Computed properties of Hf2ZrNbN4 (P-6m2)

This crystal was derived from Hf2TaNbN4 (P3m1; itself made from NbN by substitution) by rearranging the Hf and Ta atoms into a pattern of space group P-6m2, then replacing Ta by Zr.

r2SCAN: meta-GGA DFT (VASP), gave the structure
PET-MAD-S 1.6: machine-learned potential, relaxed for itself

Computing times, on virtual CPUs of a shared Intel Xeon server
Method | k-points | One run
r2SCAN (VASP) | 14×14×3 | not given
r2SCAN (GPAW) | 14×14×3 | 3.7 min on 8 CPUs
PET-MAD-S 1.6 | n/a | under 1 s on 1 CPU
One run is the wall time to compute the 8-atom cell from scratch, at fixed geometry with those k-points, plus any analysis of its bands, orbitals and charges, which differs between methods.

The density of states is a broadened average over interpolated bands, and can be 20% or more from the value at the Fermi level itself.

The crystal is hexagonal, P-6m2 (No. 187), with a = 3.099 Å, c = 10.982 Å. Its sites are N 2g (0, 0, 0.1284), 2g (0, 0, 0.3786); Nb 1d (1/3, 2/3, 1/2); Hf 2i (2/3, 1/3, 0.2492); Zr 1c (1/3, 2/3, 0).

Property | r2SCAN | PET-MAD-S 1.6
Formation energy (eV/atom) | −1.773 | −1.795
Volume per atom (Å³) | 11.42 | 11.41
Bulk modulus (GPa) | n/a | 231
Density of states at E_F (states/eV per atom) | 0.39 | n/a

It has no band gap in r2SCAN.

At 0 K, PET-MAD-S 1.6 finds no imaginary vibration in a supercell of 32 atoms.